Relaxed structures: MoSSe

Sheets with different numbers of (100) layers were taken from layered MoSSe, stacked as in the bulk. Indices refer to the conventional cell of the ordered crystal (Cm). On the hexagonal axes of the simpler crystal in which S and Se aren't told apart, (100) is of the type {0001}. Each sheet stands free in vacuum, and its atoms and in-plane lattice relaxed.

MoSSe (Cm), relaxed in PBE+D3(BJ) (VASP):
{"group": "Cm", "cell": {"a": 12.488, "b": 3.218, "c": 5.556, "beta": 97.24}, "sites": [["Mo", "2a", 0.0001, 0.5, 0.4998], ["Mo", "2a", 0.0006, 0, 0.0003], ["S", "2a", 0.1228, 0, 0.3689], ["S", "2a", 0.378, 0, 0.7984], ["Se", "2a", 0.1393, 0.5, 0.8719], ["Se", "2a", 0.3612, 0.5, 0.2947]]}

A sheet of MoSSe (Cm), 1 layer, relaxed in r2SCAN+D3(BJ) (VASP):
6
Lattice="5.5949 0 0 0 3.2363 0 0 0 16.4456" pbc="T T F"
Se 0.932 1.618 6.511
S 3.73 0 6.715
Mo 0 0 8.219
Mo 2.797 1.618 8.224
S 0.932 1.618 9.728
Se 3.73 0 9.932

A sheet of MoSSe (Cm), 1 layer, relaxed in PBE+D3(BJ) (VASP):
6
Lattice="5.5586 0 0 0 3.2162 0 0 0 16.4456" pbc="T T F"
Se 0.926 1.608 6.494
S 3.706 0 6.702
Mo 0 0 8.22
Mo 2.779 1.608 8.223
S 0.926 1.608 9.742
Se 3.706 0 9.949

A sheet of MoSSe (Cm), 2 layers, relaxed in r2SCAN+D3(BJ) (VASP):
12
Lattice="5.5938 0 0 0 3.2366 0 0 0 22.6391" pbc="T T F"
Se 0.93 1.618 6.418
S 3.73 0 6.62
Mo 5.593 0 8.126
Mo 2.797 1.618 8.128
S 0.934 1.618 9.633
Se 3.725 0 9.835
Se 0.141 0 12.801
S 2.93 1.618 13.005
Mo 2.002 0 14.515
Mo 4.798 1.618 14.504
S 0.135 0 16.015
Se 2.935 1.618 16.22

A sheet of MoSSe (Cm), 2 layers, relaxed in PBE+D3(BJ) (VASP):
12
Lattice="5.5571 0 0 0 3.2165 0 0 0 22.6391" pbc="T T F"
Se 0.922 1.608 6.479
S 3.704 0 6.683
Mo 5.554 0 8.204
Mo 2.777 1.608 8.203
S 0.927 1.608 9.722
Se 3.697 0 9.929
Se 0.144 0 12.708
S 2.911 1.608 12.916
Mo 1.991 0 14.437
Mo 4.768 1.608 14.427
S 0.136 0 15.951
Se 2.918 1.608 16.161

A sheet of MoSSe (Cm), 4 layers, relaxed in r2SCAN+D3(BJ) (VASP):
24
Lattice="5.5935 0 0 0 3.2369 0 0 0 35.0262" pbc="T T F"
Se 0.926 1.618 6.249
S 3.725 0 6.451
Mo 5.588 0 7.956
Mo 2.792 1.618 7.958
S 0.93 1.618 9.463
Se 3.72 0 9.665
Se 0.137 0 12.62
S 2.928 1.618 12.821
Mo 1.999 0 14.329
Mo 4.794 1.618 14.323
S 0.135 0 15.831
Se 2.927 1.618 16.034
Se 4.938 1.618 18.986
S 2.135 0 19.187
Mo 4.001 0 20.689
Mo 1.206 1.618 20.695
S 4.935 1.618 22.197
Se 2.135 0 22.401
Se 4.149 0 25.363
S 1.344 1.618 25.567
Mo 0.416 0 27.076
Mo 3.212 1.618 27.066
S 4.143 0 28.576
Se 1.349 1.618 28.782

A sheet of MoSSe (Cm), 4 layers, relaxed in PBE+D3(BJ) (VASP):
24
Lattice="5.5562 0 0 0 3.2165 0 0 0 35.0262" pbc="T T F"
Se 0.917 1.608 6.435
S 3.699 0 6.639
Mo 5.549 0 8.161
Mo 2.772 1.608 8.159
S 0.923 1.608 9.679
Se 3.692 0 9.885
Se 0.138 0 12.671
S 2.908 1.608 12.876
Mo 1.987 0 14.396
Mo 4.763 1.608 14.39
S 0.135 0 15.91
Se 2.908 1.608 16.12
Se 4.907 1.608 18.906
S 2.12 0 19.112
Mo 3.975 0 20.626
Mo 1.199 1.608 20.632
S 4.904 1.608 22.146
Se 2.121 0 22.355
Se 4.123 0 25.139
S 1.334 1.608 25.347
Mo 0.413 0 26.869
Mo 3.191 1.608 26.859
S 4.115 0 28.382
Se 1.34 1.608 28.592
